Relaxed structures: MnNi2Al3

The outermost plane of Al on both faces of a (110) film of MnNi2Al3 was replaced by Zn, Ga or In. The film has 24 atoms in its cell. They relaxed, at the in-plane lattice that an earlier step gave it.

A (110) film of MnNi2Al3, about 8 Å thick, spin-polarized, relaxed in PBEsol:
24
Lattice="9.1941 0 0 0 3.9594 0 0 0 18.946" pbc="T T F"
Al 1.701 0 6.412
Al 4.597 0 6.363
Al 7.493 0 6.412
Mn 0 1.98 6.6
Ni 3.15 1.98 6.581
Ni 6.044 1.98 6.581
Mn 0 0 8.471
Ni 3.146 0 8.505
Ni 6.049 0 8.505
Al 1.664 1.98 8.479
Al 4.597 1.98 8.463
Al 7.53 1.98 8.479
Ni 3.146 1.98 10.441
Ni 6.049 1.98 10.441
Al 1.664 0 10.467
Al 4.597 0 10.483
Al 7.53 0 10.467
Mn 0 1.98 10.475
Mn 0 0 12.346
Ni 3.15 0 12.365
Ni 6.044 0 12.365
Al 1.701 1.98 12.534
Al 7.493 1.98 12.534
Al 4.597 1.98 12.583

A (110) film of MnNi2Al3, about 8 Å thick, spin-polarized, relaxed in r2SCAN:
24
Lattice="9.1941 0 0 0 3.9594 0 0 0 18.946" pbc="T T F"
Al 4.597 0 6.345
Al 1.772 0 6.388
Al 7.422 0 6.388
Mn 0 1.98 6.46
Ni 3.18 1.98 6.566
Ni 6.014 1.98 6.566
Mn 0 0 8.461
Ni 3.154 0 8.505
Ni 6.04 0 8.505
Al 1.691 1.98 8.452
Al 4.597 1.98 8.461
Al 7.503 1.98 8.452
Ni 3.154 1.98 10.441
Ni 6.04 1.98 10.441
Al 1.691 0 10.494
Al 4.597 0 10.485
Al 7.503 0 10.494
Mn 0 1.98 10.485
Ni 3.18 0 12.38
Ni 6.014 0 12.38
Mn 0 0 12.486
Al 1.772 1.98 12.558
Al 4.597 1.98 12.601
Al 7.422 1.98 12.558

A (110) film of MnNi2Al3, about 8 Å thick, with Zn for the outermost Al, spin-polarized, relaxed in PBEsol:
24
Lattice="9.1941 0 0 0 3.9594 0 0 0 19.2208" pbc="T T F"
Zn 4.597 0 6.48
Zn 1.714 0 6.595
Zn 7.48 0 6.595
Mn 0 1.98 6.742
Ni 3.156 1.98 6.758
Ni 6.038 1.98 6.758
Mn 0 0 8.604
Ni 3.164 0 8.65
Ni 6.03 0 8.65
Al 1.681 1.98 8.633
Al 4.597 1.98 8.609
Al 7.513 1.98 8.633
Al 1.681 0 10.588
Al 4.597 0 10.612
Al 7.513 0 10.588
Mn 0 1.98 10.617
Ni 3.164 1.98 10.571
Ni 6.03 1.98 10.571
Mn 0 0 12.479
Ni 3.156 0 12.462
Ni 6.038 0 12.462
Zn 1.714 1.98 12.626
Zn 7.48 1.98 12.626
Zn 4.597 1.98 12.741

A (110) film of MnNi2Al3, about 8 Å thick, with Zn for the outermost Al, spin-polarized, relaxed in r2SCAN (doubtful):
24
Lattice="9.1941 0 0 0 3.9594 0 0 0 19.2208" pbc="T T F"
Zn 4.597 0 6.435
Zn 1.801 0 6.546
Zn 7.393 0 6.546
Mn 0 1.98 6.475
Ni 3.183 1.98 6.721
Ni 6.011 1.98 6.721
Mn 0 0 8.609
Ni 3.186 0 8.65
Ni 6.008 0 8.65
Al 1.739 1.98 8.601
Al 4.597 1.98 8.595
Al 7.455 1.98 8.601
Al 1.739 0 10.62
Al 4.597 0 10.625
Al 7.455 0 10.62
Mn 0 1.98 10.612
Ni 3.186 1.98 10.571
Ni 6.008 1.98 10.571
Ni 3.183 0 12.5
Ni 6.011 0 12.5
Mn 0 0 12.746
Zn 1.801 1.98 12.675
Zn 7.393 1.98 12.675
Zn 4.597 1.98 12.786

A (110) film of MnNi2Al3, about 8 Å thick, with Ga for the outermost Al, spin-polarized, relaxed in PBEsol:
24
Lattice="9.1941 0 0 0 3.9594 0 0 0 19.2208" pbc="T T F"
Ga 1.68 0 6.535
Ga 4.597 0 6.451
Ga 7.514 0 6.535
Mn 0 1.98 6.704
Ni 3.164 1.98 6.7
Ni 6.03 1.98 6.7
Mn 0 0 8.639
Ni 3.149 0 8.648
Ni 6.045 0 8.648
Al 1.675 1.98 8.612
Al 4.597 1.98 8.601
Al 7.519 1.98 8.612
Al 1.675 0 10.609
Al 4.597 0 10.62
Al 7.519 0 10.609
Mn 0 1.98 10.582
Ni 3.149 1.98 10.573
Ni 6.045 1.98 10.573
Mn 0 0 12.517
Ni 3.164 0 12.521
Ni 6.03 0 12.521
Ga 1.68 1.98 12.686
Ga 7.514 1.98 12.686
Ga 4.597 1.98 12.77

A (110) film of MnNi2Al3, about 8 Å thick, with Ga for the outermost Al, spin-polarized, relaxed in r2SCAN:
24
Lattice="9.1941 0 0 0 3.9594 0 0 0 19.2208" pbc="T T F"
Ga 4.597 0 6.419
Ga 1.753 0 6.51
Ga 7.441 0 6.51
Mn 0 1.98 6.53
Ni 3.194 1.98 6.683
Ni 6 1.98 6.683
Mn 0 0 8.618
Ni 3.156 0 8.647
Ni 6.038 0 8.647
Al 1.704 1.98 8.585
Al 4.597 1.98 8.602
Al 7.49 1.98 8.585
Al 1.704 0 10.636
Al 4.597 0 10.619
Al 7.49 0 10.636
Mn 0 1.98 10.603
Ni 3.156 1.98 10.574
Ni 6.038 1.98 10.574
Ni 3.194 0 12.537
Ni 6 0 12.537
Mn 0 0 12.691
Ga 1.753 1.98 12.711
Ga 7.441 1.98 12.711
Ga 4.597 1.98 12.802

A (110) film of MnNi2Al3, about 8 Å thick, with In for the outermost Al, spin-polarized, relaxed in PBEsol:
24
Lattice="9.1941 0 0 0 3.9594 0 0 0 19.2208" pbc="T T F"
In 4.597 0 6.103
In 1.613 0 6.157
In 7.581 0 6.157
Ni 3.124 1.98 6.731
Ni 6.071 1.98 6.731
Mn 0 1.98 6.799
Mn 0 0 8.628
Ni 3.15 0 8.628
Ni 6.044 0 8.628
Al 1.678 1.98 8.641
Al 4.597 1.98 8.611
Al 7.516 1.98 8.641
Al 1.678 0 10.58
Al 4.597 0 10.609
Al 7.516 0 10.58
Mn 0 1.98 10.592
Ni 3.15 1.98 10.593
Ni 6.044 1.98 10.593
Mn 0 0 12.422
Ni 3.124 0 12.49
Ni 6.071 0 12.49
In 1.613 1.98 13.064
In 4.597 1.98 13.118
In 7.581 1.98 13.064

A (110) film of MnNi2Al3, about 8 Å thick, with In for the outermost Al, spin-polarized, relaxed in r2SCAN:
24
Lattice="9.1941 0 0 0 3.9594 0 0 0 19.2208" pbc="T T F"
In 4.597 0 6.022
In 1.659 0 6.11
In 7.535 0 6.11
Mn 0 1.98 6.715
Ni 3.159 1.98 6.713
Ni 6.036 1.98 6.713
Mn 0 0 8.625
Ni 3.167 0 8.617
Ni 6.027 0 8.617
Al 1.72 1.98 8.622
Al 4.597 1.98 8.614
Al 7.474 1.98 8.622
Al 1.72 0 10.599
Al 4.597 0 10.607
Al 7.474 0 10.599
Mn 0 1.98 10.596
Ni 3.167 1.98 10.604
Ni 6.027 1.98 10.604
Mn 0 0 12.506
Ni 3.159 0 12.508
Ni 6.036 0 12.508
In 1.659 1.98 13.111
In 7.535 1.98 13.111
In 4.597 1.98 13.198
